Relaxed structures: ZrSiC2

Biaxial strain was applied to ZrSiC2 in the (0001) plane. Positive strain is tensile. Indices refer to the conventional cell of the ordered crystal (P63mc). The atoms and the rest of the lattice relaxed, so that the only stress is the imposed one.

ZrSiC2 (P63mc), -0.75% biaxial strain in the (0001) plane, relaxed in PBE (VASP):
{"group": "P6_3mc", "cell": {"a": 3.289, "c": 11.348}, "sites": [["C", "2a", 0, 0, 0.0183], ["C", "2b", "1/3", "2/3", 0.2361], ["Si", "2a", 0, 0, 0.1864], ["Zr", "2b", "1/3", "2/3", 0.4352]]}

ZrSiC2 (P63mc), +0.75% biaxial strain in the (0001) plane, relaxed in PBE (VASP):
{"group": "P6_3mc", "cell": {"a": 3.338, "c": 11.26}, "sites": [["C", "2a", 0, 0, 0.0171], ["C", "2b", "1/3", "2/3", 0.2364], ["Si", "2a", 0, 0, 0.1862], ["Zr", "2b", "1/3", "2/3", 0.4363]]}

ZrSiC2 (P63mc), +1.5% biaxial strain in the (0001) plane, relaxed in PBE (VASP):
{"group": "P6_3mc", "cell": {"a": 3.363, "c": 11.216}, "sites": [["C", "2a", 0, 0, 0.0164], ["C", "2b", "1/3", "2/3", 0.2366], ["Si", "2a", 0, 0, 0.1861], ["Zr", "2b", "1/3", "2/3", 0.4368]]}

ZrSiC2 (P63mc), +1.5% biaxial strain in the (0001) plane, other dimensions held, relaxed in PBE (VASP):
{"group": "P6_3mc", "cell": {"a": 3.363, "c": 11.305}, "sites": [["C", "2a", 0, 0, 0.0167], ["C", "2b", "1/3", "2/3", 0.2367], ["Si", "2a", 0, 0, 0.1859], ["Zr", "2b", "1/3", "2/3", 0.4367]]}
